Relaxed structures: ZrNb2

The amount of Hf in ZrNb2 was varied, by putting it in place of one Zr atom in cells of 24 and 12 atoms. In each cell the atoms and the lattice relaxed.

ZrNb2 (Fd-3m), relaxed in rSCAN (VASP):
{"group": "Fd-3m", "origin": 2, "cell": {"a": 7.835}, "sites": [["Nb", "16c", 0, 0, 0], ["Zr", "8b", 0.125, 0.125, 0.625]]}

Hf substituting for Zr in ZrNb2 (Fd-3m), 12.5% Hf, relaxed in PBEsol (GPAW):
{"group": "P-43m", "cell": {"a": 7.754}, "sites": [["Hf", "1a", 0, 0, 0], ["Nb", "4e", 0.3749, 0.3749, 0.3749], ["Nb", "12i", 0.1243, 0.1243, 0.3736], ["Zr", "3c", 0, 0.5, 0.5], ["Zr", "4e", 0.2496, 0.2496, 0.7504]]}

Hf substituting for Zr in ZrNb2 (Fd-3m), 25% Hf, relaxed in PBEsol (GPAW):
{"group": "P-4m2", "cell": {"a": 5.479, "c": 7.753}, "sites": [["Hf", "1c", 0.5, 0.5, 0.5], ["Nb", "4j", 0, 0.2512, 0.6235], ["Nb", "4k", 0.2509, 0.5, 0.8737], ["Zr", "1a", 0, 0, 0], ["Zr", "2g", 0, 0.5, 0.2508]]}

Hf substituting for Zr in ZrNb2 (Fd-3m), 25% Hf, relaxed in rSCAN (VASP):
{"group": "P-4m2", "cell": {"a": 5.53, "c": 7.826}, "sites": [["Hf", "1c", 0.5, 0.5, 0.5], ["Nb", "4j", 0, 0.2518, 0.6227], ["Nb", "4k", 0.2512, 0.5, 0.8732], ["Zr", "1a", 0, 0, 0], ["Zr", "2g", 0, 0.5, 0.2511]]}
